Relaxed structures: WSi5C6

In WSi5C6, every W atom was replaced by Ti, V, Nb or Ta. Each began in the structure of WSi5C6, and the atoms and the lattice relaxed within its symmetry.

WSi5C6 (P3m1), relaxed in r2SCAN+D3(BJ)-ATM (our DFT code):
{"group": "P3m1", "cell": {"a": 3.081, "c": 15.602}, "sites": [["C", "1a", 0, 0, 0.3836], ["C", "1a", 0, 0, 0.8661], ["C", "1b", "1/3", "2/3", 0.0274], ["C", "1b", "1/3", "2/3", 0.7056], ["C", "1c", "2/3", "1/3", 0.2233], ["C", "1c", "2/3", "1/3", 0.5449], ["Si", "1a", 0, 0, 0.5054], ["Si", "1a", 0, 0, 0.9886], ["Si", "1b", "1/3", "2/3", 0.8273], ["Si", "1c", "2/3", "1/3", 0.3447], ["Si", "1c", "2/3", "1/3", 0.6666], ["W", "1b", "1/3", "2/3", 0.1627]]}

WSi5C6 (P3m1), relaxed in MS-B86bl (VASP):
{"group": "P3m1", "cell": {"a": 3.098, "c": 15.707}, "sites": [["C", "1a", 0, 0, 0.3835], ["C", "1a", 0, 0, 0.8663], ["C", "1b", "1/3", "2/3", 0.0274], ["C", "1b", "1/3", "2/3", 0.7057], ["C", "1c", "2/3", "1/3", 0.2234], ["C", "1c", "2/3", "1/3", 0.5449], ["Si", "1a", 0, 0, 0.5054], ["Si", "1a", 0, 0, 0.9887], ["Si", "1b", "1/3", "2/3", 0.8274], ["Si", "1c", "2/3", "1/3", 0.3446], ["Si", "1c", "2/3", "1/3", 0.6666], ["W", "1b", "1/3", "2/3", 0.1624]]}

TiSi5C6 (P3m1), relaxed in r2SCAN+D3(BJ)-ATM (our DFT code):
{"group": "P3m1", "cell": {"a": 3.102, "c": 15.407}, "sites": [["C", "1a", 0, 0, 0.3806], ["C", "1a", 0, 0, 0.8685], ["C", "1b", "1/3", "2/3", 0.0308], ["C", "1b", "1/3", "2/3", 0.7064], ["C", "1c", "2/3", "1/3", 0.2189], ["C", "1c", "2/3", "1/3", 0.5438], ["Si", "1a", 0, 0, 0.5036], ["Si", "1a", 0, 0, 0.9923], ["Si", "1b", "1/3", "2/3", 0.8291], ["Si", "1c", "2/3", "1/3", 0.3404], ["Si", "1c", "2/3", "1/3", 0.6665], ["Ti", "1b", "1/3", "2/3", 0.1653]]}

TiSi5C6 (P3m1), relaxed in MS-B86bl (VASP):
{"group": "P3m1", "cell": {"a": 3.123, "c": 15.515}, "sites": [["C", "1a", 0, 0, 0.3806], ["C", "1a", 0, 0, 0.8684], ["C", "1b", "1/3", "2/3", 0.0307], ["C", "1b", "1/3", "2/3", 0.7064], ["C", "1c", "2/3", "1/3", 0.2191], ["C", "1c", "2/3", "1/3", 0.5438], ["Si", "1a", 0, 0, 0.5036], ["Si", "1a", 0, 0, 0.9921], ["Si", "1b", "1/3", "2/3", 0.8292], ["Si", "1c", "2/3", "1/3", 0.3404], ["Si", "1c", "2/3", "1/3", 0.6665], ["Ti", "1b", "1/3", "2/3", 0.1653]]}

VSi5C6 (P3m1), spin-polarized, relaxed in r2SCAN (our DFT code):
{"group": "P3m1", "cell": {"a": 3.085, "c": 15.371}, "sites": [["C", "1a", 0, 0, 0.3791], ["C", "1a", 0, 0, 0.8702], ["C", "1b", "1/3", "2/3", 0.0336], ["C", "1b", "1/3", "2/3", 0.7069], ["C", "1c", "2/3", "1/3", 0.2157], ["C", "1c", "2/3", "1/3", 0.5433], ["Si", "1a", 0, 0, 0.5027], ["Si", "1a", 0, 0, 0.9945], ["Si", "1b", "1/3", "2/3", 0.8303], ["Si", "1c", "2/3", "1/3", 0.3386], ["Si", "1c", "2/3", "1/3", 0.6667], ["V", "1b", "1/3", "2/3", 0.1647]]}

VSi5C6 (P3m1), spin-polarized, relaxed in PBEsol (our DFT code):
{"group": "P3m1", "cell": {"a": 3.081, "c": 15.333}, "sites": [["C", "1a", 0, 0, 0.3785], ["C", "1a", 0, 0, 0.8708], ["C", "1b", "1/3", "2/3", 0.0345], ["C", "1b", "1/3", "2/3", 0.7071], ["C", "1c", "2/3", "1/3", 0.2144], ["C", "1c", "2/3", "1/3", 0.5431], ["Si", "1a", 0, 0, 0.5023], ["Si", "1a", 0, 0, 0.9954], ["Si", "1b", "1/3", "2/3", 0.8308], ["Si", "1c", "2/3", "1/3", 0.3378], ["Si", "1c", "2/3", "1/3", 0.6667], ["V", "1b", "1/3", "2/3", 0.1646]]}

VSi5C6 (P3m1), spin-polarized, relaxed in r2SCAN+D3(BJ)-ATM (our DFT code):
{"group": "P3m1", "cell": {"a": 3.078, "c": 15.333}, "sites": [["C", "1a", 0, 0, 0.3791], ["C", "1a", 0, 0, 0.8702], ["C", "1b", "1/3", "2/3", 0.0336], ["C", "1b", "1/3", "2/3", 0.7069], ["C", "1c", "2/3", "1/3", 0.2157], ["C", "1c", "2/3", "1/3", 0.5433], ["Si", "1a", 0, 0, 0.5027], ["Si", "1a", 0, 0, 0.9945], ["Si", "1b", "1/3", "2/3", 0.8303], ["Si", "1c", "2/3", "1/3", 0.3386], ["Si", "1c", "2/3", "1/3", "2/3"], ["V", "1b", "1/3", "2/3", 0.1647]]}

VSi5C6 (P3m1), spin-polarized, relaxed in MS-B86bl (VASP):
{"group": "P3m1", "cell": {"a": 3.098, "c": 15.455}, "sites": [["C", "1a", 0, 0, 0.3793], ["C", "1a", 0, 0, 0.8699], ["C", "1b", "1/3", "2/3", 0.0331], ["C", "1b", "1/3", "2/3", 0.7068], ["C", "1c", "2/3", "1/3", 0.2164], ["C", "1c", "2/3", "1/3", 0.5434], ["Si", "1a", 0, 0, 0.5029], ["Si", "1a", 0, 0, 0.9941], ["Si", "1b", "1/3", "2/3", 0.8302], ["Si", "1c", "2/3", "1/3", 0.3389], ["Si", "1c", "2/3", "1/3", 0.6667], ["V", "1b", "1/3", "2/3", 0.1645]]}

VSi5C6 (P3m1), spin-polarized, relaxed in HSE06 (our DFT code):
{"group": "P3m1", "cell": {"a": 3.078, "c": 15.34}, "sites": [["C", "1a", 0, 0, 0.379], ["C", "1a", 0, 0, 0.8702], ["C", "1b", "1/3", "2/3", 0.0339], ["C", "1b", "1/3", "2/3", 0.7068], ["C", "1c", "2/3", "1/3", 0.2153], ["C", "1c", "2/3", "1/3", 0.5432], ["Si", "1a", 0, 0, 0.5027], ["Si", "1a", 0, 0, 0.9944], ["Si", "1b", "1/3", "2/3", 0.8304], ["Si", "1c", "2/3", "1/3", 0.3388], ["Si", "1c", "2/3", "1/3", 0.6667], ["V", "1b", "1/3", "2/3", 0.1647]]}

NbSi5C6 (P3m1), relaxed in r2SCAN+D3(BJ)-ATM (our DFT code):
{"group": "P3m1", "cell": {"a": 3.109, "c": 15.627}, "sites": [["C", "1a", 0, 0, 0.3844], ["C", "1a", 0, 0, 0.8651], ["C", "1b", "1/3", "2/3", 0.0251], ["C", "1b", "1/3", "2/3", 0.7053], ["C", "1c", "2/3", "1/3", 0.2253], ["C", "1c", "2/3", "1/3", 0.5451], ["Nb", "1b", "1/3", "2/3", 0.1637], ["Si", "1a", 0, 0, 0.5059], ["Si", "1a", 0, 0, 0.9876], ["Si", "1b", "1/3", "2/3", 0.8267], ["Si", "1c", "2/3", "1/3", 0.3455], ["Si", "1c", "2/3", "1/3", 0.6665]]}

NbSi5C6 (P3m1), relaxed in MS-B86bl (VASP):
{"group": "P3m1", "cell": {"a": 3.128, "c": 15.716}, "sites": [["C", "1a", 0, 0, 0.3841], ["C", "1a", 0, 0, 0.8654], ["C", "1b", "1/3", "2/3", 0.0254], ["C", "1b", "1/3", "2/3", 0.7054], ["C", "1c", "2/3", "1/3", 0.2248], ["C", "1c", "2/3", "1/3", 0.5451], ["Nb", "1b", "1/3", "2/3", 0.1637], ["Si", "1a", 0, 0, 0.5058], ["Si", "1a", 0, 0, 0.988], ["Si", "1b", "1/3", "2/3", 0.827], ["Si", "1c", "2/3", "1/3", 0.3451], ["Si", "1c", "2/3", "1/3", 0.6666]]}

TaSi5C6 (P3m1), relaxed in r2SCAN+D3(BJ)-ATM (our DFT code):
{"group": "P3m1", "cell": {"a": 3.112, "c": 15.599}, "sites": [["C", "1a", 0, 0, 0.3838], ["C", "1a", 0, 0, 0.8655], ["C", "1b", "1/3", "2/3", 0.0257], ["C", "1b", "1/3", "2/3", 0.7053], ["C", "1c", "2/3", "1/3", 0.2245], ["C", "1c", "2/3", "1/3", 0.5449], ["Si", "1a", 0, 0, 0.5057], ["Si", "1a", 0, 0, 0.9881], ["Si", "1b", "1/3", "2/3", 0.8271], ["Si", "1c", "2/3", "1/3", 0.345], ["Si", "1c", "2/3", "1/3", 0.6666], ["Ta", "1b", "1/3", "2/3", 0.1639]]}

TaSi5C6 (P3m1), relaxed in MS-B86bl (VASP):
{"group": "P3m1", "cell": {"a": 3.13, "c": 15.696}, "sites": [["C", "1a", 0, 0, 0.3836], ["C", "1a", 0, 0, 0.8656], ["C", "1b", "1/3", "2/3", 0.0259], ["C", "1b", "1/3", "2/3", 0.7054], ["C", "1c", "2/3", "1/3", 0.2242], ["C", "1c", "2/3", "1/3", 0.5449], ["Si", "1a", 0, 0, 0.5056], ["Si", "1a", 0, 0, 0.9884], ["Si", "1b", "1/3", "2/3", 0.8272], ["Si", "1c", "2/3", "1/3", 0.3448], ["Si", "1c", "2/3", "1/3", 0.6666], ["Ta", "1b", "1/3", "2/3", 0.1639]]}

TaSi5C6 (P3m1), relaxed in HSE06 (our DFT code):
{"group": "P3m1", "cell": {"a": 3.116, "c": 15.599}, "sites": [["C", "1a", 0, 0, 0.3837], ["C", "1a", 0, 0, 0.8655], ["C", "1b", "1/3", "2/3", 0.0259], ["C", "1b", "1/3", "2/3", 0.7053], ["C", "1c", "2/3", "1/3", 0.2242], ["C", "1c", "2/3", "1/3", 0.5448], ["Si", "1a", 0, 0, 0.5057], ["Si", "1a", 0, 0, 0.9881], ["Si", "1b", "1/3", "2/3", 0.8271], ["Si", "1c", "2/3", "1/3", 0.3451], ["Si", "1c", "2/3", "1/3", 0.6666], ["Ta", "1b", "1/3", "2/3", 0.1641]]}
